Relaxed structures: AgCd

In AgCd, every Cd atom was replaced by Li, Mg or Zn. Each began in the structure of AgCd, and the atoms and the lattice relaxed within its symmetry.

AgCd (Pm-3m), relaxed in PBE+D3 (GPAW):
{"group": "Pm-3m", "cell": {"a": 3.359}, "sites": [["Ag", "1a", 0, 0, 0], ["Cd", "1b", 0.5, 0.5, 0.5]]}

AgMg (Pm-3m), relaxed in PBE+D3(BJ) (CP2K):
{"group": "Pm-3m", "cell": {"a": 3.288}, "sites": [["Ag", "1a", 0, 0, 0], ["Mg", "1b", 0.5, 0.5, 0.5]]}

AgZn (Pm-3m), relaxed in PBE+D3 (GPAW):
{"group": "Pm-3m", "cell": {"a": 3.152}, "sites": [["Ag", "1a", 0, 0, 0], ["Zn", "1b", 0.5, 0.5, 0.5]]}

AgZn (Pm-3m), held on the lattice of AgCd, relaxed in PBE (VASP):
{"group": "Pm-3m", "cell": {"a": 3.39}, "sites": [["Ag", "1a", 0, 0, 0], ["Zn", "1b", 0.5, 0.5, 0.5]]}

AgZn (Pm-3m), held on the lattice of AgCd, relaxed in r2SCAN (VASP):
{"group": "Pm-3m", "cell": {"a": 3.349}, "sites": [["Ag", "1a", 0, 0, 0], ["Zn", "1b", 0.5, 0.5, 0.5]]}

AgZn (Pm-3m), held on the lattice of AgCd, relaxed in PBE+D3(BJ) (CP2K):
{"group": "Pm-3m", "cell": {"a": 3.324}, "sites": [["Ag", "1a", 0, 0, 0], ["Zn", "1b", 0.5, 0.5, 0.5]]}
